Relaxed structures: K3RbCl4

In K3RbCl4, every Cl atom was replaced by F, Br or I. Each began in the structure of K3RbCl4, and the atoms and the lattice relaxed within its symmetry.

K3RbCl4 (Cmmm), relaxed in r2SCAN+D4:
{"group": "Cmmm", "cell": {"a": 8.992, "b": 12.707, "c": 4.489}, "sites": [["Cl", "4h", 0.2409, 0, 0.5], ["Cl", "4i", 0, 0.2456, 0], ["K", "2a", 0, 0, 0], ["K", "4f", 0.25, 0.25, 0.5], ["Rb", "2b", 0, 0.5, 0]]}

K3RbF4 (Cmmm), relaxed in r2SCAN:
{"group": "Cmmm", "cell": {"a": 7.645, "b": 10.804, "c": 3.817}, "sites": [["F", "4h", 0.2399, 0, 0.5], ["F", "4i", 0, 0.2452, 0], ["K", "2a", 0, 0, 0], ["K", "4f", 0.25, 0.25, 0.5], ["Rb", "2b", 0, 0.5, 0]]}

K3RbF4 (Cmmm), relaxed in PBEsol:
{"group": "Cmmm", "cell": {"a": 7.623, "b": 10.774, "c": 3.807}, "sites": [["F", "4h", 0.2408, 0, 0.5], ["F", "4i", 0, 0.2456, 0], ["K", "2a", 0, 0, 0], ["K", "4f", 0.25, 0.25, 0.5], ["Rb", "2b", 0, 0.5, 0]]}

K3RbF4 (Cmmm), relaxed in r2SCAN+D4:
{"group": "Cmmm", "cell": {"a": 7.628, "b": 10.78, "c": 3.809}, "sites": [["F", "4h", 0.2398, 0, 0.5], ["F", "4i", 0, 0.2451, 0], ["K", "2a", 0, 0, 0], ["K", "4f", 0.25, 0.25, 0.5], ["Rb", "2b", 0, 0.5, 0]]}

K3RbBr4 (Cmmm), relaxed in PBEsol:
{"group": "Cmmm", "cell": {"a": 9.376, "b": 13.254, "c": 4.684}, "sites": [["Br", "4h", 0.242, 0, 0.5], ["Br", "4i", 0, 0.2461, 0], ["K", "2a", 0, 0, 0], ["K", "4f", 0.25, 0.25, 0.5], ["Rb", "2b", 0, 0.5, 0]]}

K3RbBr4 (Cmmm), relaxed in r2SCAN+D4:
{"group": "Cmmm", "cell": {"a": 9.429, "b": 13.326, "c": 4.708}, "sites": [["Br", "4h", 0.2413, 0, 0.5], ["Br", "4i", 0, 0.2458, 0], ["K", "2a", 0, 0, 0], ["K", "4f", 0.25, 0.25, 0.5], ["Rb", "2b", 0, 0.5, 0]]}

K3RbI4 (Cmmm), relaxed in r2SCAN:
{"group": "Cmmm", "cell": {"a": 10.149, "b": 14.346, "c": 5.069}, "sites": [["I", "4h", 0.2421, 0, 0.5], ["I", "4i", 0, 0.2461, 0], ["K", "2a", 0, 0, 0], ["K", "4f", 0.25, 0.25, 0.5], ["Rb", "2b", 0, 0.5, 0]]}

K3RbI4 (Cmmm), relaxed in r2SCAN+D4:
{"group": "Cmmm", "cell": {"a": 10.095, "b": 14.269, "c": 5.042}, "sites": [["I", "4h", 0.242, 0, 0.5], ["I", "4i", 0, 0.2461, 0], ["K", "2a", 0, 0, 0], ["K", "4f", 0.25, 0.25, 0.5], ["Rb", "2b", 0, 0.5, 0]]}

K3RbBr4 (Cmmm), held on the lattice of K3RbCl4, relaxed in r2SCAN:
{"group": "Cmmm", "cell": {"a": 9.026, "b": 12.756, "c": 4.506}, "sites": [["Br", "4h", 0.2404, 0, 0.5], ["Br", "4i", 0, 0.2453, 0], ["K", "2a", 0, 0, 0], ["K", "4f", 0.25, 0.25, 0.5], ["Rb", "2b", 0, 0.5, 0]]}

K3RbBr4 (Cmmm), held on the lattice of K3RbCl4, relaxed in PBEsol:
{"group": "Cmmm", "cell": {"a": 8.946, "b": 12.646, "c": 4.469}, "sites": [["Br", "4h", 0.2408, 0, 0.5], ["Br", "4i", 0, 0.2455, 0], ["K", "2a", 0, 0, 0], ["K", "4f", 0.25, 0.25, 0.5], ["Rb", "2b", 0, 0.5, 0]]}

K3RbBr4 (Cmmm), held on the lattice of K3RbCl4, relaxed in r2SCAN+D4:
{"group": "Cmmm", "cell": {"a": 8.992, "b": 12.707, "c": 4.489}, "sites": [["Br", "4h", 0.2403, 0, 0.5], ["Br", "4i", 0, 0.2453, 0], ["K", "2a", 0, 0, 0], ["K", "4f", 0.25, 0.25, 0.5], ["Rb", "2b", 0, 0.5, 0]]}
